Relaxed structures: Hf6InN

In Hf6InN, one N atom in 4 was replaced by P or As. All runs used one cell of 32 atoms, in which the atoms and the lattice relaxed.

Hf6InN (R-3), relaxed in SOGGA11 (VASP):
{"group": "R-3", "cell": {"a": 8.584, "c": 7.701}, "sites": [["Hf", "18f", 0.0703, 0.8247, 0.6589], ["In", "3a", 0, 0, 0], ["N", "3b", 0, 0, 0.5]]}

Hf6InN (R-3), relaxed in r2SCAN+SOC (our DFT code):
{"group": "R-3", "cell": {"a": 8.459, "c": 7.586}, "sites": [["Hf", "18f", 0.0714, 0.8234, 0.6604], ["In", "3a", 0, 0, 0], ["N", "3b", 0, 0, 0.5]]}

Hf6InN (R-3), relaxed in HSE06 (our DFT code):
{"group": "R-3", "cell": {"a": 8.512, "c": 7.593}, "sites": [["Hf", "18f", 0.0766, 0.8273, 0.6589], ["In", "3a", 0, 0, 0], ["N", "3b", 0, 0, 0.5]]}

P substituting for N in Hf6InN (R-3), 1 in 4, relaxed in r2SCAN (our DFT code):
{"group": "R-3", "cell": {"a": 8.515, "c": 30.847}, "sites": [["Hf", "18f", 0.0602, 0.8186, 0.2904], ["Hf", "18f", 0.0633, 0.818, 0.5395], ["Hf", "18f", 0.0636, 0.8197, 0.7907], ["Hf", "18f", 0.0664, 0.8034, 0.045], ["In", "6c", 0, 0, 0.1247], ["In", "6c", 0, 0, 0.3753], ["N", "3b", 0, 0, 0.5], ["N", "6c", 0, 0, 0.2495], ["P", "3a", 0, 0, 0]]}

P substituting for N in Hf6InN (R-3), 1 in 4, relaxed in PBEsol (our DFT code):
{"group": "R-3", "cell": {"a": 8.421, "c": 30.694}, "sites": [["Hf", "18f", 0.0552, 0.8157, 0.2907], ["Hf", "18f", 0.0584, 0.8148, 0.5398], ["Hf", "18f", 0.0591, 0.8174, 0.791], ["Hf", "18f", 0.0627, 0.8003, 0.0457], ["In", "6c", 0, 0, 0.1247], ["In", "6c", 0, 0, 0.3751], ["N", "3b", 0, 0, 0.5], ["N", "6c", 0, 0, 0.2497], ["P", "3a", 0, 0, 0]]}

P substituting for N in Hf6InN (R-3), 1 in 4, relaxed in SOGGA11 (VASP):
{"group": "R-3", "cell": {"a": 8.647, "c": 31.324}, "sites": [["Hf", "18f", 0.0602, 0.8213, 0.2897], ["Hf", "18f", 0.0617, 0.8205, 0.7901], ["Hf", "18f", 0.0619, 0.8195, 0.5391], ["Hf", "18f", 0.0659, 0.8029, 0.0452], ["In", "6c", 0, 0, 0.1249], ["In", "6c", 0, 0, 0.3752], ["N", "3b", 0, 0, 0.5], ["N", "6c", 0, 0, 0.2495], ["P", "3a", 0, 0, 0]]}

P substituting for N in Hf6InN (R-3), 1 in 4, relaxed in r2SCAN+SOC (our DFT code):
{"group": "R-3", "cell": {"a": 8.506, "c": 30.833}, "sites": [["Hf", "18f", 0.0598, 0.2414, 0.7905], ["Hf", "18f", 0.0627, 0.2449, 0.0396], ["Hf", "18f", 0.0631, 0.2436, 0.2907], ["Hf", "18f", 0.0661, 0.2627, 0.545], ["In", "6c", 0, 0, 0.1247], ["In", "6c", 0, 0, 0.3753], ["N", "3a", 0, 0, 0], ["N", "6c", 0, 0, 0.2504], ["P", "3b", 0, 0, 0.5]]}

P substituting for N in Hf6InN (R-3), 1 in 4, relaxed in HSE06 (our DFT code):
{"group": "R-3", "cell": {"a": 8.55, "c": 30.918}, "sites": [["Hf", "18f", 0.063, 0.8209, 0.2903], ["Hf", "18f", 0.0673, 0.8223, 0.7904], ["Hf", "18f", 0.0675, 0.8213, 0.5392], ["Hf", "18f", 0.0685, 0.806, 0.0447], ["In", "6c", 0, 0, 0.1247], ["In", "6c", 0, 0, 0.3754], ["N", "3b", 0, 0, 0.5], ["N", "6c", 0, 0, 0.2494], ["P", "3a", 0, 0, 0]]}

As substituting for N in Hf6InN (R-3), 1 in 4, relaxed in r2SCAN (our DFT code):
{"group": "R-3", "cell": {"a": 8.53, "c": 30.965}, "sites": [["As", "3a", 0, 0, 0], ["Hf", "18f", 0.0567, 0.8167, 0.2905], ["Hf", "18f", 0.0607, 0.8162, 0.5393], ["Hf", "18f", 0.0612, 0.8188, 0.7909], ["Hf", "18f", 0.0641, 0.6001, 0.7131], ["In", "6c", 0, 0, 0.1246], ["In", "6c", 0, 0, 0.3752], ["N", "3b", 0, 0, 0.5], ["N", "6c", 0, 0, 0.2496]]}

As substituting for N in Hf6InN (R-3), 1 in 4, relaxed in PBEsol (our DFT code):
{"group": "R-3", "cell": {"a": 8.439, "c": 30.795}, "sites": [["As", "3a", 0, 0, 0], ["Hf", "18f", 0.0522, 0.8139, 0.2908], ["Hf", "18f", 0.0556, 0.8132, 0.5397], ["Hf", "18f", 0.0571, 0.817, 0.7912], ["Hf", "18f", 0.0634, 0.7943, 0.0471], ["In", "6c", 0, 0, 0.1245], ["In", "6c", 0, 0, 0.375], ["N", "3b", 0, 0, 0.5], ["N", "6c", 0, 0, 0.2498]]}

As substituting for N in Hf6InN (R-3), 1 in 4, relaxed in SOGGA11 (VASP):
{"group": "R-3", "cell": {"a": 8.663, "c": 31.475}, "sites": [["As", "3b", 0, 0, 0.5], ["Hf", "18f", 0.0569, 0.2372, 0.7896], ["Hf", "18f", 0.0588, 0.2411, 0.039], ["Hf", "18f", 0.0588, 0.2395, 0.2902], ["Hf", "18f", 0.0644, 0.4636, 0.2134], ["In", "6c", 0, 0, 0.125], ["In", "6c", 0, 0, 0.3751], ["N", "3a", 0, 0, 0], ["N", "6c", 0, 0, 0.2506]]}

As substituting for N in Hf6InN (R-3), 1 in 4, relaxed in r2SCAN+SOC (our DFT code):
{"group": "R-3", "cell": {"a": 8.522, "c": 30.948}, "sites": [["As", "3a", 0, 0, 0], ["Hf", "18f", 0.0565, 0.8166, 0.2905], ["Hf", "18f", 0.0601, 0.816, 0.5394], ["Hf", "18f", 0.0607, 0.8186, 0.7909], ["Hf", "18f", 0.0643, 0.6003, 0.7131], ["In", "6c", 0, 0, 0.1246], ["In", "6c", 0, 0, 0.3752], ["N", "3b", 0, 0, 0.5], ["N", "6c", 0, 0, 0.2496]]}

As substituting for N in Hf6InN (R-3), 1 in 4, relaxed in HSE06 (our DFT code):
{"group": "R-3", "cell": {"a": 8.565, "c": 31.054}, "sites": [["As", "3a", 0, 0, 0], ["Hf", "18f", 0.0591, 0.8188, 0.2904], ["Hf", "18f", 0.0647, 0.821, 0.7906], ["Hf", "18f", 0.0648, 0.5984, 0.7128], ["Hf", "18f", 0.0649, 0.8194, 0.539], ["In", "6c", 0, 0, 0.1246], ["In", "6c", 0, 0, 0.3755], ["N", "3b", 0, 0, 0.5], ["N", "6c", 0, 0, 0.2494]]}
